Relaxed structures from a DFT study of interstitial Li in BN (F-43m)

They can include metastable forms and reference structures, such as a clean host or a free molecule. Learned potentials proposed many of the starting structures, and made any amorphous part.

A periodic cell (B64LiN64, charge +1), relaxed in r2SCAN:
129
Lattice="-7.2194 0 7.2194 0 7.2194 7.2194 -7.2194 7.2194 0" pbc="T T T"
B -0.022 0.022 0.023
B -1.805 1.806 0.004
B -3.588 3.589 0.023
B -5.415 5.416 0.091
B -1.805 0.004 1.806
B -3.607 1.806 1.806
B -0.003 1.806 1.806
B -5.411 3.604 1.816
B -1.805 3.608 1.806
B -7.226 5.419 1.816
B -3.603 5.412 1.815
B -5.418 7.227 1.816
N -2.707 2.708 2.706
N -4.511 4.513 2.708
N -6.318 6.319 2.709
N -8.122 8.124 2.706
B -3.588 0.023 3.589
B -5.411 1.816 3.604
B -1.805 1.806 3.608
B -7.218 3.612 3.612
B -3.609 3.61 3.61
B -0.021 3.589 3.59
B -9.014 5.419 3.604
B -5.414 5.416 3.613
B -1.815 5.413 3.604
B -7.22 7.221 3.61
B -3.611 7.219 3.611
B -5.418 9.015 3.604
N -4.512 2.71 4.511
N -6.317 4.513 4.511
N -2.709 4.513 4.51
N -8.12 6.318 4.511
N -4.512 6.319 4.511
N -9.922 8.127 4.511
N -6.318 8.121 4.51
N -8.126 9.923 4.51
B -5.415 0.091 5.415
B -7.226 1.816 5.419
B -3.603 1.816 5.412
B -9.014 3.604 5.418
B -5.415 3.614 5.416
B -1.815 3.605 5.412
B -10.74 5.414 5.416
B -7.217 5.415 5.415
B -3.612 5.416 5.415
B -0.09 5.417 5.416
B -9.014 7.227 5.412
B -5.415 7.218 5.415
B -1.815 7.227 5.419
B -7.225 9.015 5.412
B -3.603 9.016 5.419
B -5.413 10.74 5.416
N -6.318 2.71 6.317
N -8.12 4.512 6.317
N -4.512 4.513 6.316
N -9.913 6.322 6.32
N -6.317 6.318 6.316
N -2.709 6.319 6.317
N -11.728 8.137 6.32
N -8.121 8.123 6.316
N -4.511 8.121 6.317
N -9.927 9.928 6.316
N -6.32 9.914 6.321
N -8.136 11.729 6.32
B -5.418 1.816 7.227
B -7.22 3.61 7.221
B -3.611 3.612 7.219
B -9.014 5.412 7.226
B -5.415 5.415 7.218
B -1.815 5.419 7.227
B -10.827 7.223 7.223
B -7.219 7.219 7.219
B -3.609 7.221 7.221
B -9.024 9.025 7.219
B -5.411 9.015 7.227
B -7.222 10.828 7.223
N -8.122 2.708 8.122
N -9.921 4.511 8.126
N -6.318 4.512 8.12
N -11.728 6.322 8.135
N -8.121 6.318 8.12
N -4.511 6.319 8.119
N -13.538 8.128 8.126
N -9.927 8.122 8.12
N -6.317 8.122 8.121
N -2.707 8.123 8.122
N -11.732 9.928 8.121
N -8.121 9.929 8.12
N -4.511 9.924 8.125
N -9.927 11.733 8.12
N -6.32 11.729 8.135
N -8.126 13.539 8.126
B -5.418 3.604 9.015
B -7.226 5.413 9.015
B -3.603 5.419 9.015
B -9.024 7.22 9.025
B -5.411 7.227 9.015
B -10.83 9.025 9.025
B -7.218 9.026 9.024
B -9.024 10.831 9.025
N -8.126 4.511 9.922
N -9.927 6.317 9.926
N -6.321 6.322 9.912
N -11.732 8.122 9.926
N -8.121 8.123 9.926
N -4.511 8.128 9.921
N -13.538 9.923 9.922
N -9.927 9.928 9.926
N -6.317 9.928 9.927
N -11.727 11.729 9.912
N -8.121 11.733 9.926
N -9.922 13.539 9.922
B -5.414 5.415 10.739
B -7.223 7.224 10.826
B -9.024 9.025 10.831
B -10.826 10.827 10.826
N -8.135 6.322 11.727
N -9.927 8.122 11.732
N -6.321 8.136 11.727
N -11.727 9.914 11.727
N -8.121 9.928 11.731
N -13.568 11.701 11.697
N -9.913 11.729 11.727
N -11.699 13.571 11.697
Li -12.633 12.635 12.634
N -8.127 8.128 13.538
N -9.921 9.923 13.538
N -11.697 11.698 13.57
N -13.57 13.572 13.57

A periodic cell (B140LiN140, charge +1), relaxed in r2SCAN:
281
Lattice="0 -10.829 -7.2194 10.829 7.2194 0 7.2194 0 10.829" pbc="T T T"
N 0.899 -9.92 -6.309
N 2.707 -8.12 -6.315
N 9.919 -4.508 -6.309
B 3.609 -9.023 -5.413
B 1.803 -7.22 -5.414
B 5.413 -7.219 -5.414
B 7.215 -5.413 -5.411
B 9.017 -3.606 -5.407
B 10.824 -1.799 -5.407
N 2.707 -9.925 -4.509
N 0.901 -8.121 -4.509
N 4.512 -8.124 -4.512
N 2.707 -6.32 -4.513
N 6.315 -6.317 -4.511
N 4.51 -4.511 -4.51
N 8.119 -4.511 -4.509
N 6.318 -2.706 -4.513
N 9.924 -2.705 -4.509
B 1.803 -9.023 -3.606
B 3.61 -7.223 -3.609
B 7.22 -7.219 -3.609
B 1.801 -5.428 -3.618
B 5.416 -5.417 -3.608
B 9.022 -5.413 -3.606
B 3.614 -3.614 -3.613
B 7.221 -3.609 -3.608
B 10.826 -3.607 -3.605
B 9.022 -1.804 -3.608
B 10.825 -0.003 -3.61
N 2.707 -8.123 -2.706
N 6.318 -8.123 -2.707
N 4.514 -6.321 -2.706
N 8.122 -6.317 -2.707
N 2.711 -4.528 -2.71
N 6.319 -4.514 -2.706
N 9.925 -4.511 -2.706
N 4.527 -2.711 -2.71
N 8.121 -2.707 -2.706
N 11.73 -2.707 -2.706
N 6.32 -0.901 -2.709
N 9.925 -0.903 -2.706
N 8.12 0.901 -2.708
N 11.729 0.898 -2.708
B 3.61 -9.026 -1.803
B 5.417 -7.223 -1.803
B 3.62 -5.429 -1.8
B 7.223 -5.416 -1.803
B 10.829 -5.413 -1.805
B 1.806 -3.704 -1.804
B 5.429 -3.62 -1.8
B 9.024 -3.61 -1.803
B 12.633 -3.609 -1.804
Li 1.805 -1.805 -1.804
B 3.704 -1.805 -1.805
B 7.223 -1.805 -1.804
B 10.828 -1.805 -1.803
B 5.428 0.009 -1.809
B 9.022 -0.003 -1.805
B 12.634 -0.005 -1.803
B 7.219 1.805 -1.807
B 10.82 1.791 -1.808
N 4.514 -8.124 -0.901
N 8.123 -8.119 -0.905
N 2.709 -6.321 -0.9
N 6.32 -6.32 -0.902
N 9.928 -6.315 -0.904
N 4.52 -4.52 -0.899
N 8.123 -4.513 -0.901
N 11.731 -4.511 -0.903
N 2.742 -2.741 -0.868
N 6.321 -2.709 -0.9
N 9.926 -2.707 -0.902
N 13.536 -2.708 -0.902
N 0.869 -0.869 -0.868
N 4.527 -0.899 -0.899
N 8.121 -0.903 -0.902
N 11.731 -0.903 -0.902
N 6.319 0.904 -0.903
N 9.924 0.9 -0.903
N 8.119 2.707 -0.903
N 11.728 2.692 -0.899
N 9.911 4.509 -0.899
B 5.414 -9.024 0.001
B 3.612 -7.224 0.003
B 7.221 -7.218 0.001
B 5.422 -5.422 0.004
B 9.026 -5.414 0
B 12.633 -5.413 -0.001
B 3.633 -3.634 0.024
B 7.224 -3.613 0.003
B 10.829 -3.61 0
B 14.435 -3.609 -0.001
B 5.429 -1.809 0.01
B 9.025 -1.806 0
B 12.633 -1.806 0.001
B 3.613 0.004 0.004
B 7.222 0 0
B 10.829 -0.004 0.001
B 5.416 1.807 -0.001
B 9.023 1.804 -0.001
B 12.638 1.791 0.01
B 7.216 3.61 0
B 10.825 3.607 0.004
B 9.01 5.419 0.01
B 1.805 -1.805 0.094
N 6.316 -8.12 0.904
N 4.514 -6.32 0.904
N 8.123 -6.318 0.903
N 11.732 -6.315 0.901
N 2.711 -4.52 0.91
N 6.32 -4.515 0.904
N 9.927 -4.512 0.902
N 13.536 -4.511 0.902
N 4.52 -2.711 0.91
N 8.123 -2.708 0.903
N 11.731 -2.708 0.902
N 15.339 -2.706 0.903
N 2.711 -0.899 0.918
N 6.32 -0.903 0.904
N 9.927 -0.903 0.902
N 13.537 -0.903 0.903
N 4.511 0.901 0.901
N 8.123 0.903 0.902
N 11.732 0.9 0.904
N 6.315 2.707 0.902
N 9.928 2.709 0.9
N 8.117 4.513 0.905
N 11.728 4.509 0.918
B 7.21 -9.011 1.809
B 5.414 -7.219 1.807
B 9.025 -7.216 1.804
B 7.221 -5.417 1.806
B 10.829 -5.414 1.804
B 5.422 -3.615 1.811
B 9.026 -3.611 1.804
B 12.633 -3.609 1.804
B 16.23 -3.6 1.809
B 3.619 -1.809 1.818
B 7.223 -1.807 1.806
B 10.83 -1.805 1.804
B 14.436 -1.804 1.806
B 1.8 0.009 1.819
B 5.417 -0.001 1.806
B 9.026 0 1.804
B 12.635 -0.003 1.806
B 7.22 1.805 1.803
B 10.83 1.804 1.805
B 14.443 1.798 1.812
B 9.022 3.611 1.806
B 12.638 3.601 1.818
B 10.819 5.419 1.819
N 6.309 -9.919 2.711
N 8.121 -8.119 2.709
N 6.317 -6.318 2.708
N 9.927 -6.317 2.707
N 4.514 -4.514 2.709
N 8.123 -4.514 2.706
N 11.731 -4.512 2.707
N 15.337 -4.51 2.709
N 6.32 -2.709 2.709
N 9.927 -2.708 2.707
N 13.535 -2.706 2.707
N 4.514 -0.903 2.709
N 8.123 -0.903 2.706
N 11.732 -0.902 2.706
N 15.339 -0.901 2.708
N 6.317 0.902 2.705
N 9.928 0.904 2.705
N 13.537 0.9 2.709
N 8.122 2.708 2.706
N 11.732 2.706 2.709
N 9.924 4.513 2.71
N 13.538 4.51 2.71
N 11.729 6.319 2.711
B 9.02 -9.011 3.619
B 7.216 -7.218 3.611
B 10.829 -7.216 3.61
B 5.414 -5.417 3.61
B 9.024 -5.417 3.607
B 12.633 -5.413 3.61
B 7.219 -3.614 3.607
B 10.83 -3.61 3.606
B 14.434 -3.607 3.612
B 18.025 -3.586 3.633
B 5.415 -1.807 3.609
B 9.026 -1.805 3.605
B 12.635 -1.804 3.607
B 16.237 -1.798 3.613
B 3.61 0 3.612
B 7.22 0 3.606
B 10.832 0.002 3.605
B 14.439 0 3.61
B 5.415 1.803 3.61
B 9.026 1.808 3.606
B 12.636 1.804 3.611
B 10.83 3.611 3.611
B 14.441 3.607 3.612
B 12.633 5.415 3.613
N 8.121 -6.319 4.511
N 11.731 -6.316 4.513
N 6.316 -4.515 4.51
N 9.926 -4.515 4.509
N 13.534 -4.511 4.514
N 4.511 -2.708 4.51
N 8.121 -2.709 4.508
N 11.733 -2.707 4.51
N 15.338 -2.705 4.514
N 6.316 -0.903 4.509
N 9.929 -0.9 4.508
N 13.538 -0.902 4.51
N 17.144 -0.901 4.514
N 4.513 0.901 4.513
N 8.123 0.905 4.508
N 11.733 0.904 4.509
N 15.341 0.902 4.512
N 9.927 2.71 4.509
N 13.537 2.707 4.511
N 11.732 4.513 4.512
N 13.536 6.317 4.512
B 7.216 -5.421 5.409
B 10.828 -5.416 5.413
B 5.409 -3.614 5.408
B 9.021 -3.619 5.401
B 12.634 -3.609 5.414
B 7.211 -1.809 5.401
B 10.839 -1.801 5.4
B 14.439 -1.803 5.414
B 5.413 -0.001 5.413
B 9.029 0.01 5.4
B 12.641 0.004 5.408
B 16.241 0 5.415
B 7.221 1.806 5.412
B 10.833 1.812 5.407
B 14.439 1.805 5.412
B 9.026 3.613 5.413
B 12.635 3.611 5.412
B 14.436 5.414 5.412
N 8.119 -4.52 6.31
N 6.31 -2.711 6.31
N 9.93 -2.711 6.302
N 8.119 -0.899 6.301
N 11.739 -0.899 6.31
N 15.34 -0.902 6.317
N 6.319 0.9 6.318
N 9.93 0.91 6.309
N 13.538 0.904 6.315
N 17.144 0.901 6.316
N 11.733 2.711 6.314
N 15.339 2.706 6.315
N 13.535 4.513 6.315
N 15.339 6.316 6.314
B 9.025 -1.805 7.125
B 7.197 -3.632 7.197
B 12.647 -1.801 7.21
B 7.216 0.004 7.215
B 10.852 0.023 7.196
B 14.441 0.002 7.216
B 9.029 1.819 7.209
B 12.64 1.812 7.214
B 16.237 1.799 7.216
B 10.832 3.615 7.216
B 14.436 3.609 7.215
B 16.23 5.411 7.21
N 8.089 -2.741 8.088
N 6.302 -0.899 8.118
N 9.96 -0.868 8.088
N 8.119 0.918 8.118
N 11.739 0.91 8.118
N 9.929 2.711 8.12
N 13.538 2.71 8.12
N 17.139 2.701 8.119
N 15.337 4.511 8.12
B 7.125 -1.804 9.024
B 9.024 0.094 9.024
B 10.838 1.819 9.02
B 12.635 3.613 9.022
B 16.23 3.601 9.02
B 14.434 5.416 9.024
N 9.93 0.918 9.93
N 11.733 2.711 9.926
N 13.536 4.513 9.927

A periodic cell (B64LiN64, charge +1), relaxed in r2SCAN:
129
Lattice="-7.2194 0 7.2194 0 7.2194 7.2194 -7.2194 7.2194 0" pbc="T T T"
B -0.002 0.003 0.004
B -1.802 1.803 0.004
B -3.601 3.602 0.015
B -5.423 5.424 0.015
B -1.802 0.003 1.804
B -3.606 1.806 1.807
B -0.002 1.803 1.804
B -5.414 3.611 1.81
B -1.805 3.607 1.807
B -7.219 5.419 1.807
B -3.61 5.415 1.809
B -5.418 7.22 1.807
N -2.707 2.708 2.707
N -4.512 4.513 2.707
N -6.317 6.317 2.707
N -8.122 8.123 2.706
B -3.602 0.014 3.603
B -5.414 1.809 3.611
B -1.805 1.806 3.608
B -7.216 3.611 3.611
B -3.61 3.611 3.611
B -0.013 3.603 3.603
B -9.011 5.423 3.603
B -5.414 5.415 3.611
B -1.808 5.415 3.611
B -7.219 7.22 3.607
B -3.61 7.217 3.611
B -5.422 9.012 3.603
N -4.512 2.708 4.511
N -6.317 4.513 4.511
N -2.707 4.513 4.512
N -8.12 6.32 4.512
N -4.511 6.318 4.511
N -9.924 8.125 4.512
N -6.319 8.121 4.512
N -8.123 9.925 4.512
B -5.422 0.014 5.424
B -7.219 1.806 5.42
B -3.61 1.81 5.415
B -9.01 3.602 5.424
B -5.414 3.611 5.416
B -1.808 3.611 5.415
B -7.216 5.414 5.415
B -3.61 5.415 5.416
B -0.013 5.424 5.424
B -9.011 7.233 5.412
B -5.414 7.217 5.415
B -1.805 7.22 5.419
B -7.232 9.012 5.412
B -3.601 9.012 5.424
B -10.755 5.488 5.49
B -5.487 10.757 5.491
N -6.317 2.708 6.316
N -8.119 4.513 6.319
N -4.512 4.513 6.317
N -9.902 6.342 6.341
N -6.317 6.318 6.316
N -2.707 6.318 6.316
N -11.732 8.125 6.319
N -8.121 8.123 6.317
N -4.512 8.12 6.319
N -9.927 9.928 6.317
N -6.341 9.903 6.341
N -8.124 11.733 6.319
B -5.418 1.807 7.22
B -7.218 3.607 7.22
B -3.61 3.611 7.217
B -9.011 5.411 7.234
B -5.414 5.415 7.217
B -1.806 5.419 7.22
B -10.833 7.233 7.233
B -7.218 7.219 7.218
B -3.606 7.219 7.22
B -9.026 9.027 7.218
B -5.41 9.011 7.234
B -7.232 10.834 7.233
N -8.121 2.707 8.122
N -9.924 4.513 8.123
N -6.319 4.513 8.119
N -11.732 6.32 8.123
N -8.122 6.318 8.121
N -4.512 6.32 8.119
N -13.537 8.123 8.122
N -9.926 8.122 8.121
N -6.317 8.123 8.121
N -2.706 8.122 8.122
N -11.731 9.925 8.12
N -8.121 9.927 8.121
N -4.512 9.925 8.123
N -9.925 11.732 8.12
N -6.319 11.732 8.124
N -8.122 13.538 8.122
B -5.422 3.603 9.012
B -7.233 5.412 9.012
B -3.602 5.423 9.012
B -9.026 7.218 9.027
B -5.411 7.234 9.011
B -10.832 9.011 9.012
B -7.217 9.027 9.027
B -9.011 10.833 9.012
N -8.124 4.513 9.924
N -9.927 6.318 9.926
N -6.342 6.343 9.901
N -11.731 8.121 9.924
N -8.121 8.123 9.926
N -4.512 8.125 9.924
N -13.537 9.927 9.926
N -9.902 9.903 9.902
N -6.317 9.928 9.926
N -11.731 11.732 9.904
N -8.12 11.732 9.924
N -9.926 13.537 9.926
B -5.491 5.493 10.754
B -7.233 7.234 10.834
B -9.01 9.011 10.834
B -10.753 10.753 10.756
N -8.124 6.32 11.731
N -9.924 8.12 11.731
N -6.319 8.125 11.731
N -11.73 9.905 11.731
N -8.119 9.925 11.731
N -13.559 11.734 11.731
Li -11.733 11.734 11.729
N -9.905 11.732 11.732
N -11.732 13.56 11.731
N -8.121 8.122 13.538
N -9.925 9.927 13.537
N -13.537 13.538 13.537
N -11.731 11.732 13.559

A periodic cell (B64LiN64, charge +1), relaxed in HSE06:
129
Lattice="-7.2194 0 7.2194 0 7.2194 7.2194 -7.2194 7.2194 0" pbc="T T T"
B -0.018 0.019 0.018
B -1.804 1.806 0.003
B -3.592 3.593 0.019
B -5.415 5.416 0.092
B -1.805 0.004 1.805
B -3.607 1.805 1.807
B -0.003 1.806 1.806
B -5.411 3.605 1.815
B -1.805 3.608 1.806
B -7.226 5.419 1.817
B -3.603 5.413 1.817
B -5.417 7.227 1.816
N -2.707 2.708 2.706
N -4.511 4.512 2.708
N -6.318 6.32 2.708
N -8.122 8.123 2.707
B -3.592 0.017 3.594
B -5.411 1.817 3.604
B -1.804 1.807 3.608
B -7.217 3.613 3.613
B -3.609 3.611 3.611
B -0.017 3.594 3.592
B -9.014 5.419 3.605
B -5.415 5.416 3.612
B -1.815 5.412 3.605
B -7.219 7.221 3.611
B -3.612 7.218 3.614
B -5.418 9.014 3.604
N -4.511 2.71 4.51
N -6.316 4.514 4.512
N -2.709 4.512 4.511
N -8.12 6.32 4.51
N -4.513 6.316 4.512
N -9.923 8.126 4.508
N -6.318 8.121 4.511
N -8.125 9.925 4.509
B -5.416 0.093 5.416
B -7.225 1.817 5.42
B -3.603 1.815 5.412
B -9.013 3.604 5.42
B -5.415 3.613 5.415
B -1.815 3.604 5.413
B -10.737 5.414 5.415
B -7.217 5.416 5.415
B -3.612 5.415 5.416
B -0.092 5.418 5.415
B -9.015 7.226 5.412
B -5.414 7.218 5.416
B -1.816 7.227 5.42
B -7.227 9.015 5.412
B -3.603 9.014 5.419
B -5.413 10.738 5.416
N -6.317 2.711 6.318
N -8.12 4.513 6.317
N -4.513 4.513 6.315
N -9.913 6.321 6.321
N -6.316 6.317 6.315
N -2.709 6.319 6.318
N -11.728 8.137 6.32
N -8.122 8.121 6.316
N -4.511 8.122 6.318
N -9.928 9.928 6.316
N -6.321 9.914 6.319
N -8.135 11.729 6.319
B -5.419 1.816 7.227
B -7.22 3.611 7.221
B -3.611 3.614 7.219
B -9.014 5.412 7.227
B -5.414 5.416 7.218
B -1.815 5.419 7.227
B -10.825 7.224 7.224
B -7.217 7.218 7.218
B -3.61 7.221 7.22
B -9.024 9.026 7.219
B -5.411 9.016 7.226
B -7.223 10.826 7.224
N -8.122 2.708 8.122
N -9.924 4.511 8.125
N -6.318 4.512 8.118
N -11.727 6.322 8.134
N -8.121 6.317 8.12
N -4.511 6.319 8.12
N -13.539 8.126 8.125
N -9.927 8.123 8.121
N -6.317 8.124 8.12
N -2.707 8.123 8.12
N -11.732 9.928 8.12
N -8.121 9.928 8.121
N -4.509 9.924 8.125
N -9.926 11.733 8.121
N -6.322 11.729 8.134
N -8.125 13.54 8.125
B -5.418 3.605 9.014
B -7.225 5.412 9.014
B -3.603 5.419 9.015
B -9.024 7.219 9.024
B -5.411 7.228 9.014
B -10.83 9.026 9.024
B -7.218 9.025 9.026
B -9.024 10.831 9.025
N -8.126 4.512 9.922
N -9.926 6.319 9.927
N -6.32 6.322 9.911
N -11.73 8.123 9.926
N -8.122 8.122 9.927
N -4.51 8.126 9.923
N -13.538 9.924 9.922
N -9.928 9.928 9.926
N -6.317 9.929 9.926
N -11.728 11.729 9.912
N -8.122 11.733 9.927
N -9.923 13.54 9.922
B -5.415 5.415 10.739
B -7.222 7.224 10.826
B -9.024 9.026 10.831
B -10.826 10.827 10.826
N -8.136 6.323 11.727
N -9.926 8.123 11.73
N -6.321 8.137 11.727
N -11.727 9.913 11.726
N -8.121 9.928 11.731
N -13.564 11.704 11.704
N -9.912 11.727 11.727
N -11.705 13.565 11.704
Li -12.634 12.635 12.634
N -8.126 8.127 13.537
N -9.924 9.923 13.538
N -11.702 11.704 13.563
N -13.565 13.565 13.564

A periodic cell (B64LiN64, net moment 1 μB), relaxed in HSE06:
129
Lattice="-7.2194 0 7.2194 0 7.2194 7.2194 -7.2194 7.2194 0" pbc="T T T"
B -0.018 0.017 0.019
B -1.804 1.806 0.003
B -3.592 3.596 0.019
B -5.415 5.416 0.095
B -1.805 0.005 1.806
B -3.607 1.805 1.807
B -0.002 1.806 1.807
B -5.411 3.605 1.815
B -1.805 3.608 1.806
B -7.226 5.42 1.817
B -3.603 5.412 1.817
B -5.417 7.227 1.816
N -2.708 2.708 2.706
N -4.511 4.511 2.709
N -6.318 6.32 2.709
N -8.122 8.123 2.707
B -3.591 0.016 3.593
B -5.412 1.813 3.605
B -1.804 1.806 3.608
B -7.217 3.613 3.613
B -3.61 3.609 3.611
B -0.018 3.595 3.592
B -9.014 5.421 3.605
B -5.415 5.416 3.612
B -1.816 5.411 3.605
B -7.218 7.223 3.611
B -3.612 7.219 3.614
B -5.417 9.018 3.605
N -4.511 2.708 4.51
N -6.316 4.513 4.512
N -2.71 4.511 4.511
N -8.119 6.321 4.51
N -4.514 6.317 4.513
N -9.922 8.126 4.507
N -6.317 8.124 4.511
N -8.125 9.926 4.508
B -5.415 0.086 5.416
B -7.225 1.814 5.419
B -3.604 1.812 5.413
B -9.013 3.605 5.42
B -5.414 3.611 5.415
B -1.814 3.604 5.413
B -10.735 5.415 5.416
B -7.217 5.417 5.415
B -3.612 5.415 5.416
B -0.094 5.417 5.415
B -9.015 7.226 5.413
B -5.414 7.221 5.416
B -1.816 7.226 5.42
B -7.226 9.018 5.413
B -3.603 9.017 5.418
B -5.413 10.745 5.416
N -6.318 2.709 6.318
N -8.118 4.513 6.317
N -4.514 4.513 6.315
N -9.911 6.322 6.321
N -6.315 6.318 6.315
N -2.711 6.318 6.318
N -11.729 8.133 6.319
N -8.121 8.122 6.316
N -4.511 8.124 6.317
N -9.928 9.927 6.315
N -6.32 9.917 6.318
N -8.137 11.729 6.32
B -5.418 1.813 7.226
B -7.22 3.61 7.22
B -3.612 3.612 7.219
B -9.014 5.411 7.228
B -5.414 5.416 7.218
B -1.815 5.419 7.227
B -10.825 7.222 7.224
B -7.217 7.219 7.218
B -3.61 7.221 7.22
B -9.024 9.026 7.219
B -5.412 9.019 7.226
B -7.223 10.828 7.224
N -8.122 2.707 8.121
N -9.922 4.511 8.126
N -6.318 4.512 8.117
N -11.727 6.322 8.137
N -8.12 6.317 8.12
N -4.511 6.32 8.118
N -13.54 8.126 8.126
N -9.926 8.123 8.121
N -6.316 8.124 8.12
N -2.708 8.124 8.12
N -11.733 9.928 8.119
N -8.122 9.928 8.122
N -4.508 9.924 8.126
N -9.927 11.733 8.12
N -6.322 11.729 8.136
N -8.127 13.54 8.126
B -5.418 3.605 9.015
B -7.226 5.412 9.015
B -3.603 5.42 9.015
B -9.024 7.218 9.025
B -5.412 7.227 9.015
B -10.83 9.026 9.024
B -7.219 9.025 9.026
B -9.024 10.832 9.025
N -8.127 4.511 9.92
N -9.927 6.318 9.927
N -6.321 6.322 9.909
N -11.731 8.124 9.927
N -8.122 8.121 9.927
N -4.51 8.125 9.922
N -13.538 9.925 9.921
N -9.927 9.929 9.926
N -6.316 9.928 9.926
N -11.727 11.729 9.91
N -8.121 11.734 9.927
N -9.921 13.54 9.92
B -5.415 5.415 10.737
B -7.223 7.221 10.827
B -9.024 9.026 10.831
B -10.825 10.829 10.827
N -8.139 6.322 11.726
N -9.927 8.123 11.73
N -6.321 8.134 11.727
N -11.727 9.917 11.727
N -8.121 9.928 11.731
N -13.567 11.707 11.7
N -9.91 11.728 11.726
N -11.702 13.562 11.7
Li -12.634 12.635 12.634
N -8.126 8.126 13.537
N -9.923 9.924 13.538
N -11.7 11.707 13.566
N -13.568 13.563 13.567

A periodic cell (B64LiN64, charge +1), relaxed in DD-RSH-CAM:
129
Lattice="-7.2194 0 7.2194 0 7.2194 7.2194 -7.2194 7.2194 0" pbc="T T T"
B -0.019 0.02 0.02
B -1.805 1.806 0.005
B -3.591 3.592 0.02
B -5.415 5.416 0.09
B -1.805 0.004 1.806
B -3.607 1.806 1.806
B -0.003 1.806 1.806
B -5.411 3.605 1.817
B -1.805 3.608 1.806
B -7.225 5.419 1.816
B -3.604 5.412 1.816
B -5.418 7.226 1.816
N -2.707 2.708 2.707
N -4.511 4.513 2.709
N -6.318 6.319 2.709
N -8.122 8.123 2.707
B -3.591 0.02 3.592
B -5.411 1.816 3.605
B -1.805 1.806 3.608
B -7.218 3.612 3.612
B -3.61 3.611 3.611
B -0.019 3.592 3.592
B -9.014 5.419 3.605
B -5.414 5.416 3.614
B -1.815 5.412 3.605
B -7.22 7.22 3.611
B -3.611 7.219 3.612
B -5.418 9.015 3.605
N -4.512 2.711 4.511
N -6.317 4.513 4.511
N -2.709 4.513 4.51
N -8.12 6.318 4.511
N -4.512 6.319 4.511
N -9.923 8.127 4.51
N -6.317 8.121 4.51
N -8.126 9.923 4.51
B -5.415 0.09 5.416
B -7.226 1.816 5.419
B -3.604 1.817 5.412
B -9.014 3.605 5.419
B -5.415 3.614 5.416
B -1.815 3.605 5.412
B -10.74 5.414 5.416
B -7.216 5.415 5.416
B -3.613 5.416 5.415
B -0.089 5.416 5.416
B -9.014 7.226 5.412
B -5.415 7.217 5.415
B -1.815 7.227 5.419
B -7.225 9.015 5.412
B -3.603 9.015 5.419
B -5.414 10.741 5.416
N -6.318 2.71 6.316
N -8.12 4.512 6.317
N -4.512 4.514 6.316
N -9.913 6.321 6.319
N -6.317 6.318 6.316
N -2.709 6.319 6.316
N -11.729 8.136 6.319
N -8.121 8.123 6.315
N -4.511 8.12 6.317
N -9.926 9.928 6.315
N -6.319 9.914 6.319
N -8.136 11.73 6.319
B -5.418 1.817 7.226
B -7.219 3.611 7.221
B -3.611 3.612 7.219
B -9.014 5.412 7.226
B -5.415 5.415 7.217
B -1.816 5.419 7.226
B -10.827 7.223 7.223
B -7.218 7.219 7.219
B -3.609 7.221 7.221
B -9.024 9.025 7.22
B -5.411 9.014 7.226
B -7.222 10.828 7.223
N -8.122 2.709 8.121
N -9.922 4.512 8.125
N -6.318 4.513 8.119
N -11.729 6.321 8.134
N -8.121 6.318 8.121
N -4.511 6.319 8.118
N -13.538 8.127 8.125
N -9.928 8.122 8.12
N -6.316 8.122 8.121
N -2.707 8.123 8.121
N -11.732 9.928 8.121
N -8.121 9.929 8.12
N -4.511 9.924 8.125
N -9.927 11.733 8.12
N -6.319 11.73 8.134
N -8.126 13.539 8.125
B -5.418 3.605 9.015
B -7.225 5.413 9.015
B -3.604 5.419 9.015
B -9.024 7.22 9.025
B -5.411 7.226 9.015
B -10.83 9.025 9.025
B -7.218 9.025 9.025
B -9.024 10.832 9.025
N -8.125 4.512 9.922
N -9.927 6.317 9.926
N -6.32 6.321 9.913
N -11.732 8.123 9.926
N -8.121 8.122 9.926
N -4.511 8.127 9.922
N -13.538 9.924 9.922
N -9.927 9.929 9.926
N -6.316 9.928 9.926
N -11.728 11.73 9.912
N -8.121 11.733 9.926
N -9.923 13.539 9.922
B -5.415 5.416 10.741
B -7.223 7.224 10.827
B -9.024 9.025 10.831
B -10.826 10.827 10.827
N -8.135 6.321 11.728
N -9.927 8.123 11.732
N -6.32 8.136 11.728
N -11.728 9.915 11.728
N -8.122 9.928 11.731
N -13.564 11.705 11.702
N -9.914 11.73 11.728
N -11.703 13.565 11.703
Li -12.634 12.635 12.633
N -8.126 8.127 13.537
N -9.922 9.924 13.537
N -11.702 11.703 13.565
N -13.566 13.567 13.565
